Relaxed structures: BaFI

Films of BaFI with (100) faces were cut to different thicknesses. Each has the bulk's composition, and bare surfaces. The in-plane lattice was held at the bulk's, and all atoms relaxed.

BaFI (P4/nmm), relaxed in PBE (SIESTA):
{"group": "P4/nmm", "origin": 2, "cell": {"a": 4.684, "c": 8.244}, "sites": [["Ba", "2c", 0.25, 0.25, 0.831], ["F", "2a", 0.25, 0.75, 0], ["I", "2c", 0.25, 0.25, 0.3482]]}

The (100) surface of BaFI (P4/nmm), 4.6 Å film, relaxed in PBEsol (Quantum ESPRESSO):
6
Lattice="4.6127 0 0 0 7.8978 0 0 0 15.2978" pbc="T T F"
I 2.306 4.484 5.622
F 0 0.755 7.106
Ba 0 6.151 7.613
Ba 2.306 1.747 7.685
F 2.306 7.143 8.192
I 0 3.414 9.676

The (100) surface of BaFI (P4/nmm), 4.6 Å film, relaxed in PBE (SIESTA):
6
Lattice="4.6848 0 0 0 8.2416 0 0 0 15.2978" pbc="T T F"
I 2.342 4.7 5.659
F 0 0.75 7.087
Ba 2.342 1.788 7.641
Ba 0 6.454 7.657
F 2.342 7.491 8.211
I 0 3.542 9.639

The (100) surface of BaFI (P4/nmm), 6.9 Å film, relaxed in PBEsol (Quantum ESPRESSO):
9
Lattice="4.6127 0 0 0 7.8978 0 0 0 17.5957" pbc="T T F"
I 2.306 5.07 6.331
F 0 0.242 6.683
Ba 2.306 1.28 6.658
I 0 2.828 8.798
Ba 0 6.34 8.798
F 2.306 7.816 8.798
F 0 0.242 10.913
Ba 2.306 1.28 10.938
I 2.306 5.07 11.265

The (100) surface of BaFI (P4/nmm), 6.9 Å film, relaxed in PBE (SIESTA):
9
Lattice="4.6848 0 0 0 8.2416 0 0 0 17.5957" pbc="T T F"
I 2.342 5.477 6.255
Ba 2.342 1.2 6.63
F 0 0.245 6.67
I 0 2.941 8.798
Ba 0 6.564 8.798
F 2.342 8.132 8.798
F 0 0.245 10.926
Ba 2.342 1.2 10.966
I 2.342 5.477 11.341

The (100) surface of BaFI (P4/nmm), 9.2 Å film, relaxed in PBEsol (Quantum ESPRESSO):
12
Lattice="4.6127 0 0 0 7.8978 0 0 0 19.8935" pbc="T T F"
I 2.306 5.088 6.299
F 0 0.428 6.612
Ba 2.306 1.536 6.751
Ba 0 6.548 8.604
F 2.306 0.028 8.8
I 0 2.817 8.975
I 2.306 5.081 10.918
F 0 7.87 11.094
Ba 2.306 1.349 11.29
Ba 0 6.362 13.142
F 2.306 7.47 13.281
I 0 2.81 13.594

The (100) surface of BaFI (P4/nmm), 9.2 Å film, relaxed in PBE (SIESTA):
12
Lattice="4.6848 0 0 0 8.2416 0 0 0 19.8935" pbc="T T F"
I 2.342 5.284 6.219
F 0 0.506 6.557
Ba 2.342 1.651 6.744
Ba 0 6.877 8.513
F 2.342 0.023 8.734
I 0 2.902 9.021
I 2.342 5.339 10.873
F 0 8.218 11.159
Ba 2.342 1.365 11.38
Ba 0 6.59 13.15
F 2.342 7.736 13.336
I 0 2.958 13.674

The (100) surface of BaFI (P4/nmm), 11.5 Å film, relaxed in PBEsol (Quantum ESPRESSO):
15
Lattice="4.6127 0 0 0 7.8978 0 0 0 22.1913" pbc="T T F"
I 2.306 5.003 6.278
F 0 0.349 6.632
Ba 2.306 1.452 6.712
Ba 0 6.409 8.634
F 2.306 7.817 8.724
I 0 2.797 8.957
Ba 2.306 1.122 11.096
I 2.306 5.197 11.096
F 0 7.787 11.096
I 0 2.797 13.234
F 2.306 7.817 13.467
Ba 0 6.409 13.557
Ba 2.306 1.452 15.479
F 0 0.349 15.56
I 2.306 5.003 15.913

The (100) surface of BaFI (P4/nmm), 11.5 Å film, relaxed in PBE (SIESTA):
15
Lattice="4.6848 0 0 0 8.2416 0 0 0 22.1913" pbc="T T F"
I 2.342 5.193 6.177
F 0 0.4 6.574
Ba 2.342 1.535 6.683
Ba 0 6.684 8.545
F 2.342 8.144 8.658
I 0 2.917 8.952
Ba 2.342 1.085 11.096
I 2.342 5.494 11.096
F 0 8.125 11.096
I 0 2.917 13.239
F 2.342 8.144 13.533
Ba 0 6.684 13.647
Ba 2.342 1.535 15.509
F 0 0.4 15.617
I 2.342 5.193 16.014
